Cubic TaZrMo4 from first principles

TaZrMo4 was derived from HfZrCo4 (F-43m) by replacing Co by Mo, then replacing Hf by Ta.

How was it computed?
Our DFT code relaxed the cell in r2SCAN, with our DFT code's soft PAW datasets, plane waves to 500 eV, Gaussian smearing of 0.1 eV. That geometry also served for PBEsol+SOC (GPAW). A copy was also relaxed with the hybrid HSE06 (our DFT code) and PBEsol (our DFT code).

Computing times, on virtual CPUs of a shared AMD EPYC server
Method | k-points | One run
r2SCAN (our DFT code) | 8×8×8 | 30 s on 1 CPU
r2SCAN (VASP) | 8×8×8 | not given
PBEsol (our DFT code) | 8×8×8 | 19 s on 1 CPU
PBEsol+SOC (GPAW) | 8×8×8 | not given
MS2 (VASP) | 8×8×8 | not given
HSE06 (our DFT code) | 7×7×7 | 46 s on 4 CPUs
PBEsol+DMFT (w2dynamics) | 14×14×14 | not given
One run is the wall time to compute the 6-atom cell from scratch, at fixed geometry with those k-points, plus any analysis of its bands, orbitals and charges, which differs between methods. DMFT's k-points and times are for primitive cells, which can have fewer atoms, and one run covers its bands and all the iterations of its loop.

HSE06 tends to make a metal's bands too wide and its moments too large, so a GGA is often nearer to measurement. The density of states is a broadened average over interpolated bands, and can be 20% or more from the value at the Fermi level itself.

Where are the atoms?
The crystal is cubic (F-43m). Its primitive cell in POSCAR format:
TaZrMo4
1.0
0 3.7506 3.7506
3.7506 0 3.7506
3.7506 3.7506 0
Mo Zr Ta
4 1 1
Direct
0.3748 0.8756 0.3748
0.3748 0.3748 0.8756
0.3748 0.3748 0.3748
0.8756 0.3748 0.3748
0.75 0.75 0.75
0 0 0

What does the calculation predict?
Property | Method and value
Formation energy (eV/atom) | r2SCAN gives −0.049, HSE06 gives −0.065, PBEsol gives −0.040
Volume per atom (Å³) | r2SCAN gives 17.59, HSE06 gives 17.39, PBEsol gives 17.22
Bulk modulus (GPa) | HSE06 gives 233, PBEsol gives 227
Density of states at E_F (states/eV per atom) | r2SCAN gives 0.57, HSE06 gives 0.43, PBEsol gives 0.67, PBEsol+SOC gives 0.70
Shear modulus (GPa) | HSE06 gives 76, PBEsol gives 63
Debye temperature from elasticity (K) | HSE06 gives 349, PBEsol gives 318

It has no band gap in r2SCAN, and the states at the Fermi level are mainly Mo d. It has none in HSE06 either. Dynamical mean-field theory (PBEsol+DMFT in w2dynamics; U = 3.2 eV and J = 0.53 eV on Mo d) describes the paramagnet at 600 K. Such results depend on U and J. The paramagnet is a Fermi liquid. It has a mass enhancement of 1.1 and no large unscreened d moment.

What is known of its stability?
At 0 K, r2SCAN finds no imaginary vibration at the zone centre.